Relaxed structures: TiAl5TaMn2

In TiAl5TaMn2, every Mn atom was replaced by Cr, Fe or Re. Each began in the structure of TiAl5TaMn2, and the atoms and the lattice relaxed within its symmetry.

TiAl5TaMn2 (Cm), relaxed in r2SCAN (VASP):
{"group": "Cm", "cell": {"a": 9.652, "b": 3.072, "c": 9.231, "beta": 109.34}, "sites": [["Al", "2a", 0.0227, 0, 0.3292], ["Al", "2a", 0.1748, 0.5, 0.8834], ["Al", "2a", 0.322, 0, 0.1205], ["Al", "2a", 0.3277, 0, 0.4269], ["Al", "2a", 0.4835, 0.5, 0.6731], ["Mn", "2a", 0.1674, 0.5, 0.2111], ["Mn", "2a", 0.329, 0, 0.7796], ["Ta", "2a", 0.4992, 0.5, 0.0032], ["Ti", "2a", 0.1737, 0.5, 0.5729]]}

TiAl5TaMn2 (Cm), relaxed in PBEsol (VASP):
{"group": "Cm", "cell": {"a": 9.624, "b": 3.075, "c": 9.188, "beta": 109.24}, "sites": [["Al", "2a", 0.024, 0, 0.3314], ["Al", "2a", 0.1747, 0.5, 0.8839], ["Al", "2a", 0.3228, 0, 0.1207], ["Al", "2a", 0.3263, 0, 0.426], ["Al", "2a", 0.4843, 0.5, 0.6725], ["Mn", "2a", 0.1653, 0.5, 0.2086], ["Mn", "2a", 0.3287, 0, 0.7799], ["Ta", "2a", 0.4985, 0.5, 0.0025], ["Ti", "2a", 0.1753, 0.5, 0.5744]]}

TiAl5TaCr2 (Cm), relaxed in PBEsol (VASP):
{"group": "Cm", "cell": {"a": 9.494, "b": 3.268, "c": 8.911, "beta": 108.82}, "sites": [["Al", "2a", 0.0129, 0, 0.3318], ["Al", "2a", 0.1745, 0.5, 0.8864], ["Al", "2a", 0.3242, 0, 0.4333], ["Al", "2a", 0.3243, 0, 0.118], ["Al", "2a", 0.4945, 0.5, 0.6724], ["Cr", "2a", 0.1637, 0.5, 0.2127], ["Cr", "2a", 0.3323, 0, 0.7708], ["Ta", "2a", 0.4991, 0.5, 0.0035], ["Ti", "2a", 0.1745, 0.5, 0.571]]}

TiAl5TaFe2 (Cm), spin-polarized, relaxed in PBEsol (VASP):
{"group": "Cm", "cell": {"a": 9.756, "b": 2.957, "c": 9.425, "beta": 109.25}, "sites": [["Al", "2a", 0.0289, 0, 0.3297], ["Al", "2a", 0.174, 0.5, 0.8781], ["Al", "2a", 0.3196, 0, 0.1209], ["Al", "2a", 0.3279, 0, 0.4228], ["Al", "2a", 0.4762, 0.5, 0.671], ["Fe", "2a", 0.1672, 0.5, 0.2117], ["Fe", "2a", 0.3331, 0, 0.7883], ["Ta", "2a", 0.4993, 0.5, 0.0035], ["Ti", "2a", 0.1738, 0.5, 0.5741]]}

TiAl5TaRe2 (Cm), relaxed in PBEsol (VASP):
{"group": "Cm", "cell": {"a": 9.627, "b": 3.26, "c": 9.1, "beta": 108.16}, "sites": [["Al", "2a", 0.0068, 0, 0.3313], ["Al", "2a", 0.1704, 0.5, 0.885], ["Al", "2a", 0.325, 0, 0.111], ["Al", "2a", 0.3312, 0, 0.4421], ["Al", "2a", 0.4956, 0.5, 0.6711], ["Re", "2a", 0.1746, 0.5, 0.2221], ["Re", "2a", 0.3296, 0, 0.7732], ["Ta", "2a", 0.0007, 0, 0.0041], ["Ti", "2a", 0.166, 0.5, 0.56]]}

TiAl5TaRe2 (Cm), held on the lattice of TiAl5TaMn2, relaxed in r2SCAN (VASP):
{"group": "Cm", "cell": {"a": 9.655, "b": 3.072, "c": 9.231, "beta": 109.33}, "sites": [["Al", "2a", 0.0054, 0, 0.3287], ["Al", "2a", 0.1712, 0.5, 0.883], ["Al", "2a", 0.3238, 0, 0.113], ["Al", "2a", 0.3347, 0, 0.4427], ["Al", "2a", 0.4942, 0.5, 0.6707], ["Re", "2a", 0.1752, 0.5, 0.227], ["Re", "2a", 0.3289, 0, 0.772], ["Ta", "2a", 0.0013, 0, 0.0043], ["Ti", "2a", 0.1652, 0.5, 0.5586]]}

TiAl5TaRe2 (Cm), held on the lattice of TiAl5TaMn2, relaxed in PBEsol (VASP):
{"group": "Cm", "cell": {"a": 9.624, "b": 3.075, "c": 9.188, "beta": 109.24}, "sites": [["Al", "2a", 0.0061, 0, 0.3303], ["Al", "2a", 0.1711, 0.5, 0.8835], ["Al", "2a", 0.3247, 0, 0.1129], ["Al", "2a", 0.3331, 0, 0.443], ["Al", "2a", 0.4953, 0.5, 0.6702], ["Re", "2a", 0.1747, 0.5, 0.226], ["Re", "2a", 0.3286, 0, 0.7713], ["Ta", "2a", 0.0008, 0, 0.0035], ["Ti", "2a", 0.1655, 0.5, 0.5593]]}
